Relaxed structures: AgSbF4

In AgSbF4, every Sb atom was replaced by P, As or Bi. Each began in the structure of AgSbF4, and the atoms and the lattice relaxed within its symmetry.

AgPF4 (Cmmm), unstable to distortion according to a learned potential, relaxed in PBEsol (VASP):
{"group": "Cmmm", "cell": {"a": 7.394, "b": 7.467, "c": 3.186}, "sites": [["Ag", "2a", 0, 0, 0], ["F", "4h", 0.2461, 0.5, 0.5], ["F", "4i", 0, 0.3195, 0], ["P", "2c", 0, 0.5, 0.5]]}

AgAsF4 (Cmmm), held on the lattice of AgSbF4, relaxed in PBEsol (VASP):
{"group": "Cmmm", "cell": {"a": 7.397, "b": 7.714, "c": 3.617}, "sites": [["Ag", "2a", 0, 0, 0], ["As", "2c", 0, 0.5, 0.5], ["F", "4h", 0.2337, 0, 0.5], ["F", "4i", 0, 0.3352, 0]]}
